Cubic Li2CuBi from first principles

Li2CuBi was derived from Li2CuAs (F-43m) by replacing As by Bi.

VASP relaxed the cell in r2SCAN, with PBE PAW potentials (Li_sv, Cu, Bi_d), a 520 eV cutoff, Gaussian smearing of 0.1 eV. That geometry also served for TASK (VASP). A copy was also relaxed with PBEsol (VASP) and the machine-learned potential PET-OMat-S.

Computing times, on virtual CPUs of a shared AMD EPYC server
Method | k-points | One run
r2SCAN (VASP) | 11×11×11 | 3.5 min on 1 CPU
PBEsol (VASP) | 11×11×11 | 54 s on 1 CPU
r2SCAN+D4 (VASP) | 11×11×11 | 3.4 min on 2 CPUs
TASK (VASP) | 11×11×11 | 25 min on 1 CPU
HSE06 (VASP) | 10×10×10 | 7.8 min on 16 CPUs
PET-OMat-S | n/a | under 1 s on 1 CPU
One run is the wall time to compute the 4-atom cell from scratch, at fixed geometry with those k-points, plus any analysis of its bands, orbitals and charges, which differs between methods. HSE06 (VASP) takes its exact exchange from every second k-point along each axis.

Spin-orbit coupling is left out of the properties listed below, though the crystal holds Bi. TASK is a meta-GGA for band gaps, whose exchange depends strongly on the kinetic energy density, with LDA correlation. The density of states is a broadened average over interpolated bands, and can be 20% or more from the value at the Fermi level itself.

data_Li2CuBi
_symmetry_space_group_name_H-M 'F-43m'
_symmetry_Int_Tables_number 216
_cell_length_a 6.476
_cell_length_b 6.476
_cell_length_c 6.476
_cell_angle_alpha 90
_cell_angle_beta 90
_cell_angle_gamma 90
loop_
_atom_site_label
_atom_site_fract_x
_atom_site_fract_y
_atom_site_fract_z
Li1 0 0 0
Li2 0.25 0.25 0.25
Cu1 0 0 0.5
Bi1 0.25 0.25 0.75

Band gap (eV): r2SCAN gives 0.00, PBEsol gives 0.00, TASK gives 0.30
Formation energy (eV/atom): r2SCAN gives −0.349, PBEsol gives −0.307, PET-OMat-S gives −0.272
Volume per atom (Å³): r2SCAN gives 16.97, PBEsol gives 16.67, PET-OMat-S gives 17.43
Bulk modulus (GPa): PBEsol gives 50, PET-OMat-S gives 45
Density of states at E_F (states/eV per atom): r2SCAN gives 0.01, PBEsol gives 0.04
Shear modulus (GPa): PBEsol gives 28, PET-OMat-S gives 20
Debye temperature from elasticity (K): PBEsol gives 257, PET-OMat-S gives 220

It has no band gap in r2SCAN.

At 0 K, PBEsol finds no imaginary vibration at the zone centre.